Relaxed structures: Ni2AuCu8

The outermost plane of Cu on both faces of a (001) film of Ni2AuCu8 was replaced by Li, Ag or Pt. The film has 22 atoms in its cell. They relaxed, at the in-plane lattice that an earlier step gave it.

A (001) film of Ni2AuCu8, about 11 Å thick (on the ordered crystal's own axes), relaxed in PBEsol:
22
Lattice="3.5911 0 0 -1.7955 6.5067 0 0 0 23.604" pbc="T T F"
Cu 1.796 4.412 6.592
Ni 1.796 2 7.219
Cu 0 6.067 7.444
Cu 0 3.44 7.944
Cu 0 1.043 8.527
Au 1.796 5.029 9.043
Cu 1.796 2.466 9.583
Cu 1.796 0.081 10.115
Cu 0 3.953 10.602
Ni 0 1.497 11.08
Cu 1.796 5.563 11.595
Cu 1.796 2.992 12.009
Ni 1.796 0.551 12.524
Cu 0 4.602 13.002
Cu 0 1.967 13.489
Cu 1.796 6.089 14.021
Au 1.796 3.526 14.561
Cu 1.796 1.005 15.077
Cu 0 5.115 15.66
Cu 0 2.488 16.16
Ni 0 0.048 16.385
Cu 1.796 4.143 17.012

A (001) film of Ni2AuCu8, about 11 Å thick (on the ordered crystal's own axes), with Li for the outermost Cu, relaxed in PBEsol:
22
Lattice="3.5911 0 0 -1.7955 6.5067 0 0 0 23.4221" pbc="T T F"
Li 1.796 4.515 6.242
Ni 1.796 2.024 7.181
Cu 0 6.172 7.464
Cu 0 3.45 7.857
Cu 0 1.071 8.487
Au 1.796 5 8.857
Cu 1.796 2.476 9.53
Cu 1.796 0.06 10.029
Cu 0 3.968 10.504
Ni 0 1.498 11.001
Cu 1.796 5.549 11.475
Cu 1.796 3.006 11.947
Ni 1.796 0.55 12.421
Cu 0 4.587 12.918
Cu 0 1.988 13.393
Cu 1.796 6.079 13.892
Au 1.796 3.555 14.565
Cu 1.796 0.977 14.935
Cu 0 5.105 15.565
Cu 0 2.382 15.958
Ni 0 0.024 16.241
Li 1.796 4.04 17.18

A (001) film of Ni2AuCu8, about 11 Å thick (on the ordered crystal's own axes), with Ag for the outermost Cu, relaxed in PBEsol:
22
Lattice="3.5911 0 0 -1.7955 6.5067 0 0 0 23.4221" pbc="T T F"
Ag 1.796 4.48 6.218
Ni 1.796 2 7.139
Cu 0 6.119 7.388
Cu 0 3.441 7.867
Cu 0 1.052 8.458
Au 1.796 5.02 8.93
Cu 1.796 2.469 9.505
Cu 1.796 0.078 10.022
Cu 0 3.956 10.509
Ni 0 1.499 10.997
Cu 1.796 5.559 11.493
Cu 1.796 2.996 11.929
Ni 1.796 0.549 12.425
Cu 0 4.599 12.913
Cu 0 1.971 13.4
Cu 1.796 6.086 13.918
Au 1.796 3.535 14.492
Cu 1.796 0.996 14.965
Cu 0 5.114 15.555
Cu 0 2.436 16.035
Ni 0 0.048 16.283
Ag 1.796 4.075 17.204

A (001) film of Ni2AuCu8, about 11 Å thick (on the ordered crystal's own axes), with Pt for the outermost Cu, relaxed in PBEsol:
22
Lattice="3.5911 0 0 -1.7955 6.5067 0 0 0 23.4221" pbc="T T F"
Pt 1.796 4.432 6.394
Ni 1.796 2.008 7.108
Cu 0 6.071 7.303
Cu 0 3.435 7.892
Cu 0 1.04 8.414
Au 1.796 5.043 8.988
Cu 1.796 2.462 9.485
Cu 1.796 0.092 10.019
Cu 0 3.944 10.516
Ni 0 1.497 10.987
Cu 1.796 5.57 11.508
Cu 1.796 2.985 11.914
Ni 1.796 0.551 12.435
Cu 0 4.611 12.906
Cu 0 1.956 13.403
Cu 1.796 6.093 13.937
Au 1.796 3.512 14.434
Cu 1.796 1.009 15.008
Cu 0 5.12 15.53
Cu 0 2.484 16.119
Ni 0 0.04 16.314
Pt 1.796 4.122 17.028
